Relaxed structures: MgZnAl4O8

In MgZnAl4O8, every Al atom was replaced by Sc, Ga or In. Each began in the structure of MgZnAl4O8, and the atoms and the lattice relaxed within its symmetry.

MgZnGa4O8 (F-43m), held on the lattice of MgZnAl4O8, relaxed in PBE (VASP):
{"group": "F-43m", "cell": {"a": 8.172}, "sites": [["Ga", "16e", 0.1244, 0.1244, 0.1244], ["Mg", "4d", 0.25, 0.25, 0.75], ["O", "16e", 0.1154, 0.1154, 0.8846], ["O", "16e", 0.1355, 0.1355, 0.3645], ["Zn", "4b", 0, 0, 0.5]]}
